Relaxed structures: NiSn2

Films of NiSn2 with (010) faces were cut to different thicknesses. Each has the bulk's composition, and bare surfaces. The in-plane lattice was held at the bulk's, and all atoms relaxed.

NiSn2 (Pnma), relaxed in PBEsol:
{"group": "Pnma", "cell": {"a": 5.05, "b": 4.009, "c": 11.613}, "sites": [["Ni", "4c", 0.1389, 0.25, 0.9706], ["Sn", "4c", 0.1187, 0.75, 0.8249], ["Sn", "4c", 0.1327, 0.25, 0.5913]]}

NiSn2 (Pnma), relaxed in r2SCAN+rVV10:
{"group": "Pnma", "cell": {"a": 5.046, "b": 4.037, "c": 11.607}, "sites": [["Ni", "4c", 0.1379, 0.25, 0.9685], ["Sn", "4c", 0.1123, 0.75, 0.8244], ["Sn", "4c", 0.1329, 0.25, 0.5892]]}

The (010) surface of NiSn2 (Pnma), 4.0 Å film, relaxed in r2SCAN:
12
Lattice="11.6974 0 0 0 5.0576 0 0 0 15.0001" pbc="T T F"
Sn 6.656 0.648 6.333
Sn 10.89 3.177 6.333
Ni 11.304 0.707 6.599
Sn 3.74 2.445 6.59
Ni 6.242 3.236 6.599
Sn 2.109 4.974 6.59
Sn 9.589 0.083 8.41
Ni 5.456 1.822 8.401
Sn 7.957 2.612 8.41
Ni 0.393 4.351 8.401
Sn 0.808 1.88 8.667
Sn 5.041 4.409 8.667

The (010) surface of NiSn2 (Pnma), 4.0 Å film, relaxed in PBEsol:
12
Lattice="11.6122 0 0 0 5.0502 0 0 0 15.0001" pbc="T T F"
Sn 6.699 0.639 6.394
Sn 10.719 3.164 6.394
Ni 11.22 0.704 6.602
Sn 3.726 2.334 6.556
Ni 6.198 3.229 6.602
Sn 2.08 4.859 6.556
Sn 9.532 0.191 8.444
Ni 5.414 1.821 8.398
Sn 7.886 2.716 8.444
Ni 0.392 4.347 8.398
Sn 0.893 1.887 8.606
Sn 4.913 4.412 8.606

The (010) surface of NiSn2 (Pnma), 4.0 Å film, relaxed in r2SCAN+rVV10:
12
Lattice="11.6071 0 0 0 5.0468 0 0 0 15.0001" pbc="T T F"
Sn 6.642 0.645 6.354
Sn 10.769 3.169 6.354
Ni 11.199 0.704 6.606
Sn 3.717 2.434 6.552
Ni 6.212 3.228 6.606
Sn 2.087 4.957 6.552
Sn 9.52 0.09 8.448
Ni 5.395 1.819 8.394
Sn 7.89 2.613 8.448
Ni 0.408 4.343 8.394
Sn 0.838 1.878 8.646
Sn 4.965 4.402 8.646

The (010) surface of NiSn2 (Pnma), 6.0 Å film, relaxed in r2SCAN:
18
Lattice="11.6974 0 0 0 5.0576 0 0 0 17.0002" pbc="T T F"
Sn 3.778 2.354 5.908
Sn 2.071 4.883 5.908
Sn 6.266 0.604 6.759
Sn 11.28 3.133 6.759
Ni 11.626 0.621 7.088
Ni 5.92 3.15 7.088
Sn 9.583 0.287 8.5
Sn 1.835 1.74 8.5
Ni 4.443 1.706 8.5
Sn 7.963 2.816 8.5
Ni 1.406 4.234 8.5
Sn 4.014 4.269 8.5
Ni 11.626 0.621 9.912
Ni 5.92 3.15 9.912
Sn 6.266 0.604 10.241
Sn 11.28 3.133 10.241
Sn 3.778 2.354 11.092
Sn 2.071 4.883 11.092

The (010) surface of NiSn2 (Pnma), 6.0 Å film, relaxed in PBEsol:
18
Lattice="11.6122 0 0 0 5.0502 0 0 0 17.0002" pbc="T T F"
Sn 3.759 2.332 5.931
Sn 2.048 4.857 5.931
Sn 6.276 0.585 6.831
Sn 11.142 3.111 6.831
Ni 11.536 0.606 7.115
Ni 5.883 3.132 7.115
Sn 9.457 0.417 8.5
Sn 1.828 1.726 8.5
Ni 4.418 1.684 8.5
Sn 7.961 2.942 8.5
Ni 1.389 4.209 8.5
Sn 3.978 4.251 8.5
Ni 11.536 0.606 9.886
Ni 5.883 3.132 9.886
Sn 6.276 0.585 10.169
Sn 11.142 3.111 10.169
Sn 3.759 2.332 11.069
Sn 2.048 4.857 11.069

The (010) surface of NiSn2 (Pnma), 6.0 Å film, relaxed in r2SCAN+rVV10:
18
Lattice="11.6071 0 0 0 5.0468 0 0 0 17.0002" pbc="T T F"
Sn 3.745 2.335 5.919
Sn 2.058 4.859 5.919
Sn 6.244 0.603 6.764
Sn 11.166 3.126 6.764
Ni 11.529 0.621 7.082
Ni 5.881 3.145 7.082
Sn 9.497 0.309 8.5
Sn 1.817 1.737 8.5
Ni 4.423 1.701 8.5
Sn 7.913 2.832 8.5
Ni 1.38 4.224 8.5
Sn 3.987 4.261 8.5
Ni 11.529 0.621 9.919
Ni 5.881 3.145 9.919
Sn 6.244 0.603 10.236
Sn 11.166 3.126 10.236
Sn 3.745 2.335 11.081
Sn 2.058 4.859 11.081

The (010) surface of NiSn2 (Pnma), 8.0 Å film, relaxed in r2SCAN:
24
Lattice="11.6974 0 0 0 5.0576 0 0 0 19.0003" pbc="T T F"
Sn 6.5 0.7 6.231
Sn 11.046 3.229 6.231
Sn 3.751 2.257 6.416
Sn 2.097 4.786 6.416
Ni 11.419 0.705 6.561
Ni 6.128 3.234 6.561
Sn 9.682 0.426 8.339
Sn 7.864 2.955 8.339
Sn 1.06 1.889 8.501
Sn 4.789 4.418 8.501
Ni 5.364 1.845 8.551
Ni 0.485 4.374 8.551
Ni 11.213 0.684 10.449
Ni 6.333 3.213 10.449
Sn 6.908 0.64 10.499
Sn 10.638 3.168 10.499
Sn 3.833 2.102 10.661
Sn 2.015 4.631 10.661
Ni 5.57 1.824 12.439
Ni 0.279 4.352 12.439
Sn 9.6 0.272 12.584
Sn 7.946 2.801 12.584
Sn 0.651 1.829 12.769
Sn 5.197 4.358 12.769

The (010) surface of NiSn2 (Pnma), 8.0 Å film, relaxed in PBEsol:
24
Lattice="11.6122 0 0 0 5.0502 0 0 0 19.0003" pbc="T T F"
Sn 6.52 0.674 6.324
Sn 10.898 3.199 6.324
Sn 3.724 2.136 6.485
Sn 2.082 4.661 6.485
Ni 11.354 0.692 6.602
Ni 6.064 3.217 6.602
Sn 9.591 0.513 8.365
Sn 7.827 3.038 8.365
Sn 1.108 1.883 8.522
Sn 4.698 4.408 8.522
Ni 5.373 1.826 8.569
Ni 0.433 4.351 8.569
Ni 11.179 0.699 10.432
Ni 6.239 3.224 10.432
Sn 6.915 0.642 10.478
Sn 10.504 3.167 10.478
Sn 3.785 2.012 10.636
Sn 2.021 4.537 10.636
Ni 5.548 1.834 12.399
Ni 0.258 4.359 12.399
Sn 9.53 0.39 12.515
Sn 7.888 2.915 12.515
Sn 0.714 1.851 12.676
Sn 5.092 4.376 12.676

The (010) surface of NiSn2 (Pnma), 8.0 Å film, relaxed in r2SCAN+rVV10:
24
Lattice="11.6071 0 0 0 5.0468 0 0 0 19.0003" pbc="T T F"
Sn 6.483 0.697 6.254
Sn 10.927 3.221 6.254
Sn 3.724 2.235 6.43
Sn 2.079 4.758 6.43
Ni 11.319 0.705 6.574
Ni 6.091 3.228 6.574
Sn 9.595 0.439 8.359
Sn 7.815 2.962 8.359
Sn 1.063 1.888 8.503
Sn 4.74 4.411 8.503
Ni 5.335 1.84 8.552
Ni 0.468 4.364 8.552
Ni 11.139 0.683 10.449
Ni 6.272 3.207 10.449
Sn 6.867 0.636 10.498
Sn 10.544 3.159 10.498
Sn 3.792 2.085 10.641
Sn 2.012 4.608 10.641
Ni 5.516 1.818 12.427
Ni 0.288 4.342 12.427
Sn 9.528 0.289 12.57
Sn 7.883 2.812 12.57
Sn 0.68 1.826 12.746
Sn 5.124 4.35 12.746
